Magnetic moments of Ho3Mn4Sn4 (Immm)

The starting structure is that of Ce3Rh4Ge4 (Immm), with Ce replaced by Ho, Rh replaced by Mn, and Ge replaced by Sn.

VASP relaxed the atoms and the lattice in PBE, with PBE PAW potentials (Mn_pv, Sn_d, Ho_3), a 520 eV cutoff, Gaussian smearing of 0.1 eV and 7×7×7 k-points along the computed cell's own vectors. The spins are collinear and spin–orbit coupling is left out, so no moment has an orbital part. An atom's moment is the part within a sphere round it, so the atoms' moments needn't add up to the cell's. In a test, such moments on V to Ni lay typically 0.2 to 0.4 μB from measured ordered moments. In a test, a search of spin orders like the one below ended with antiparallel spins for three in four known antiferromagnets, and with parallel ones for seven in eight ferromagnets.

Computing times, on virtual CPUs of a shared Intel Xeon server
Method | k-points | Work | Runs | Total CPU time
PBE (VASP) | 7×7×7 | 1 cell of 11 atoms, relaxed | 8 | 12 h
A total includes any relaxation, mostly from another method's geometry, and further runs for band edges, spin states, other properties or references, whose cells and meshes can differ.

A machine-learned potential finds that the relaxed structure, once disturbed, distorts and gains about 18 meV per atom or more. The atoms moved far, or the cell changed much in shape, as it relaxed. So its bonds may not be those of the starting structure. The 4f electrons of Ho are frozen in the core, as in Ho³⁺, so no computed moment includes theirs. By Hund's rules the free ion has 10 μB, from spin and orbit together, and a crystal's field can lower that. The PBE formation energy is against the pure elements, each relaxed by the same method, and has no fitted corrections. In a test on known compounds, such values lay typically 0.05 eV per atom from measured enthalpies, and over 0.18 in one case of ten. It doesn't show whether the crystal is stable against other compounds.

Property | Method and value
Net spin moment of the 11-atom cell, without the 4f electrons of Ho | PBE gives 13.07 μB
Formation energy | PBE gives −0.180 eV/atom
Volume | PBE gives 21.89 Å³ per atom

In PBE the state given has parallel spins, and no gap or one of under 0.1 eV. Its spins started with sizes of 4 μB on Mn. The crystal was first relaxed from a start with parallel spins, and two other patterns of signs were then tried at that geometry. The first state is the one given. The nearest other had antiparallel spins that cancel, and lay 2 meV per atom of Mn above it. So small a difference leaves the true order open. The relaxation kept the symmetry of the atoms and their starting spins. Any distortions of under 0.02 Å were then averaged out.

The crystal is orthorhombic, Immm (No. 71), with a = 3.642 Å, b = 4.580 Å, c = 28.877 Å. These and the sites are of the conventional cell, and the computed one has 11 atoms.

Element | Site | Position | Spin moment in PBE, without the 4f electrons of Ho (μB)
Mn | 4j | 1/2, 0, 0.0961 | 3.38
Mn | 4i | 0, 0, 0.2593 | 3.38
Sn | 4j | 1/2, 0, 0.1887 | −0.11
Sn | 4i | 0, 0, 0.4486 | −0.05
Ho | 4j | 0, 1/2, 0.1446 | −0.21
Ho | 2a | 0, 0, 0 | −0.12